Relaxed structures: Se

The crystal structure of Se was changed from C2/m to P3121, P3221 or Pmc21. The composition was held, and the atoms and the lattice relaxed within each structure's symmetry.

Se (C2/m), unstable to distortion according to a learned potential, relaxed in r2SCAN+D3(BJ) (VASP):
{"group": "C2/m", "cell": {"a": 6.847, "b": 3.785, "c": 5.192, "beta": 92.18}, "sites": [["Se", "2a", 0, 0, 0], ["Se", "4i", 0.1972, 0.5, 0.6562]]}

Se (C2/m), unstable to distortion according to a learned potential, relaxed in rev-vdW-DF2 (Quantum ESPRESSO):
{"group": "C2/m", "cell": {"a": 6.856, "b": 3.838, "c": 5.171, "beta": 91.69}, "sites": [["Se", "2a", 0, 0, 0], ["Se", "4i", 0.1938, 0.5, 0.6585]]}

Se (C2/m), unstable to distortion according to a learned potential, relaxed in PBEsol+D3(BJ) (GPAW):
{"group": "C2/m", "cell": {"a": 6.57, "b": 3.756, "c": 5.105, "beta": 90.71}, "sites": [["Se", "2a", 0, 0, 0], ["Se", "4i", 0.1862, 0.5, 0.6625]]}

Se (P3121), relaxed in rev-vdW-DF2 (Quantum ESPRESSO):
{"group": "P3_121", "cell": {"a": 4.187, "c": 5.11}, "sites": [["Se", "3a", 0, 0.2378, "2/3"]]}

Se (P3221), relaxed in rev-vdW-DF2 (Quantum ESPRESSO):
{"group": "P3_221", "cell": {"a": 4.187, "c": 5.11}, "sites": [["Se", "3a", 0, 0.2378, "1/3"]]}

Se (Pbam), relaxed in r2SCAN+D3(BJ) (VASP):
{"group": "Pbam", "cell": {"a": 4.4, "b": 7.998, "c": 2.789}, "sites": [["Se", "4h", 0.1778, 0.8919, 0.5]]}

Se (Pbam), relaxed in rev-vdW-DF2 (Quantum ESPRESSO):
{"group": "Pbam", "cell": {"a": 4.143, "b": 7.916, "c": 2.812}, "sites": [["Se", "4h", 0.1971, 0.8807, 0.5]]}

Se (Pbam), relaxed in PBEsol+D3(BJ) (GPAW) (doubtful: it relaxed to a cell whose proportions differ from the given one's by over 8%):
{"group": "Pbam", "cell": {"a": 3.97, "b": 7.706, "c": 2.758}, "sites": [["Se", "4h", 0.2217, 0.8765, 0.5]]}
